Relaxed structures: SrZrB4C4

In SrZrB4C4, every Zr atom was replaced by Sc, Ti or Hf. Each began in the structure of SrZrB4C4, and the atoms and the lattice relaxed within its symmetry.

SrTiB4C4 (P4/m), held on the lattice of SrZrB4C4, relaxed in PBEsol (VASP):
{"group": "P4/m", "cell": {"a": 5.35, "c": 3.489}, "sites": [["B", "4k", 0.1427, 0.6321, 0.5], ["C", "4k", 0.1674, 0.3443, 0.5], ["Sr", "1a", 0, 0, 0], ["Ti", "1c", 0.5, 0.5, 0]]}
